Relaxed structures: LiNbO3

In LiNbO3, one Nb atom in 8 was replaced by Sn or W. All runs used one cell of 40 atoms, in which the atoms and the lattice relaxed.

Sn substituting for Nb in LiNbO3 (R3c), 1 in 8, spin-polarized, relaxed in PBEsol (VASP):
{"group": "R3", "cell": {"a": 10.283, "c": 13.867}, "sites": [["Li", "3a", 0, 0, 0.2206], ["Li", "3a", 0, 0, 0.7155], ["Li", "9b", 0.1666, 0.8331, 0.553], ["Li", "9b", 0.1666, 0.3346, 0.0525], ["Nb", "3a", 0, 0, 0.5], ["Nb", "9b", 0.0067, 0.5062, 0.5024], ["Nb", "9b", 0.1669, 0.3338, 0.3334], ["O", "9b", 0.0222, 0.3517, 0.9355], ["O", "9b", 0.0224, 0.6716, 0.4343], ["O", "9b", 0.0238, 0.8442, 0.9345], ["O", "9b", 0.0245, 0.1721, 0.4353], ["O", "9b", 0.1485, 0.6713, 0.9359], ["O", "9b", 0.1496, 0.4772, 0.435], ["O", "9b", 0.161, 0.1426, 0.6019], ["O", "9b", 0.1644, 0.0162, 0.106], ["Sn", "3a", 0, 0, 0.0105]]}

W substituting for Nb in LiNbO3 (R3c), 1 in 8, spin-polarized, relaxed in PBEsol (VASP):
{"group": "R3", "cell": {"a": 10.277, "c": 13.763}, "sites": [["Li", "3a", 0, 0, 0.2271], ["Li", "3a", 0, 0, 0.7199], ["Li", "9b", 0.0005, 0.4966, 0.2187], ["Li", "9b", 0.1656, 0.3352, 0.0541], ["Nb", "3a", 0, 0, 0.5006], ["Nb", "9b", 0.0038, 0.5047, 0.5053], ["Nb", "9b", 0.1665, 0.8301, 0.3358], ["O", "9b", 0.022, 0.6729, 0.4359], ["O", "9b", 0.0228, 0.1714, 0.4358], ["O", "9b", 0.0245, 0.8584, 0.9333], ["O", "9b", 0.0261, 0.3564, 0.9337], ["O", "9b", 0.146, 0.4737, 0.435], ["O", "9b", 0.1486, 0.6727, 0.9355], ["O", "9b", 0.1601, 0.1444, 0.6031], ["O", "9b", 0.163, 0.0246, 0.0965], ["W", "3a", 0, 0, 0.0098]]}
